Computed properties of TaRuCoAl9 (R3)

TaRuCoAl9 was built from MoRuCoAl9 (R3; itself made from MoAl5 by substitution) by replacing Mo by Ta.

VASP relaxed the cell in PBEsol, with PBE PAW potentials (Al, Co, Ru_pv, Ta_pv), a 450 eV cutoff, Gaussian smearing of 0.1 eV. That geometry also served for r2SCAN (GPAW). A copy was also relaxed with the machine-learned potential PET-OMat-S.

Computing times, on virtual CPUs of a shared Intel Xeon server
Method | k-points | One run
PBEsol (VASP) | 8×8×8 | not given
r2SCAN (GPAW) | 8×8×8 | 36 min on 8 CPUs
PET-OMat-S | n/a | under 1 s on 1 CPU
PBEsol+DMFT (w2dynamics) | 8×8×8 | not given
One run is the wall time to compute the 12-atom cell from scratch, at fixed geometry with those k-points, plus any analysis of its bands, orbitals and charges, which differs between methods. DMFT's k-points and times are for primitive cells, which can have fewer atoms, and one run covers its bands and all the iterations of its loop.

The density of states is a broadened average over interpolated bands, and can be 20% or more from the value at the Fermi level itself. The spins were started parallel, and another order may lie lower.

data_TaRuCoAl9
_symmetry_space_group_name_H-M 'R3'
_symmetry_Int_Tables_number 146
_cell_length_a 4.896
_cell_length_b 4.896
_cell_length_c 25.606
_cell_angle_alpha 90
_cell_angle_beta 90
_cell_angle_gamma 120
loop_
_atom_site_label
_atom_site_fract_x
_atom_site_fract_y
_atom_site_fract_z
Al1 0.0098 0.6526 0.2545
Al2 0.3346 0.012 0.0789
Al3 0 0 0.8324
Al4 0 0 0.3308
Al5 0 0 0.1692
Co1 0 0 0.6708
Ta1 0 0 0.498
Ru1 0 0 0.9987

Property | PBEsol | PET-OMat-S | r2SCAN
Formation energy (eV/atom) | −0.239 | −0.240 | n/a
Spin moment per atom (μB) | 0.12 | n/a | 0.16
Volume per atom (Å³) | 14.77 | 15.13 | n/a
Bulk modulus (GPa) | n/a | 118 | n/a
Density of states within 0.4 eV of E_F (states/eV per atom) | 0.55 | n/a | 0.41

It has no band gap in PBEsol. Dynamical mean-field theory (PBEsol+DMFT in w2dynamics; U = 7.3 eV and J = 0.88 eV on Co d; U = 4.7 eV and J = 0.62 eV on Ru d) describes the paramagnet at 600 K. Such results depend on U and J. The paramagnet is a metal whose quasiparticles are damped, so its mass enhancement is rough. It has a mass enhancement of 1.8 and unscreened d moments of up to 0.8 μB.

At 0 K, PET-OMat-S finds no imaginary vibration in a supercell of 48 atoms.